Crystal record: NbWCoCu (Pmm2)

This crystal was derived from NbWIrCu (Pmm2; itself made from WIr by substitution) by replacing Ir by Co.

Method
Our DFT code relaxed the cell in r2SCAN, with our DFT code's soft PAW datasets, plane waves to 500 eV, Gaussian smearing of 0.1 eV. That geometry also served for the hybrid HSE06 (our DFT code). A copy was also relaxed with PBEsol (our DFT code).

Computing times, on virtual CPUs of a shared AMD EPYC server
Method | k-points | One run
r2SCAN (our DFT code) | 15×9×8 | 91 s on 1 CPU
r2SCAN (VASP) | 15×9×8 | not given
PBEsol (our DFT code) | 15×9×8 | 57 s on 1 CPU
MS-B86bl (VASP) | 15×9×8 | not given
HSE06 (our DFT code) | 12×7×7 | 71 s on 4 CPUs
HSEsol (our DFT code) | 12×7×7 | 68 s on 4 CPUs
RPA@r2SCAN (VASP) | n/a | not given
One run is the wall time to compute the 4-atom cell from scratch, at fixed geometry with those k-points, plus any analysis of its bands, orbitals and charges, which differs between methods. The RPA's time for a cell covers about twenty starts of its program, on the primitive cell and several k-meshes, which count as one run.

A machine-learned potential finds that this structure, once disturbed, distorts and gains at least 33 meV per atom. The properties listed below are for a state with no moment on Co. The Fermi velocity is from interpolated bands, which at times puts it 10 to 20% too low. HSE06 tends to make a metal's bands too wide and its moments too large, so a GGA is often nearer to measurement. The density of states is a broadened average over interpolated bands, and can be 20% or more from the value at the Fermi level itself.

Properties
Property | Method and value
Formation energy (eV/atom) | r2SCAN gives 0.201, PBEsol gives 0.101
Volume per atom (Å³) | r2SCAN gives 13.68, PBEsol gives 13.48
Density of states at E_F (states/eV per atom) | r2SCAN gives 0.67, HSE06 gives 0.48, PBEsol gives 0.72
Highest phonon at Γ (cm⁻¹) | PBEsol gives 266
Mean Fermi velocity (10⁵ m/s) | r2SCAN gives 3.7, HSE06 gives 5.0, PBEsol gives 3.5

It has no band gap in r2SCAN, and the states at the Fermi level are mainly Co d, W d and Nb d. It has none in HSE06 or HSEsol either.

Stability
At 0 K, PBEsol finds it unstable against strain. In r2SCAN it is unstable against its elements. The RPA's numerical error is about 5 meV per atom in a crystal with a clear gap and 15 in one without, or at times three times that, so it doesn't resolve smaller differences. Its formation energies count from magnetic elements whose own energies can be 0.1 to 0.2 eV per atom off. In RPA@r2SCAN (VASP), at the r2SCAN geometry, this crystal's formation energy from the elements is 0.164 eV/atom.

Structure
The crystal is orthorhombic (Pmm2). Its primitive cell in fractional coordinates:
a, b, c = 2.681, 4.362, 4.679 Å; α, β, γ = 90°, 90°, 90°
Cu 0.5 0.5 0.3369
Nb 0 0 0.1828
W 0 0.5 0.8162
Co 0.5 0 0.6641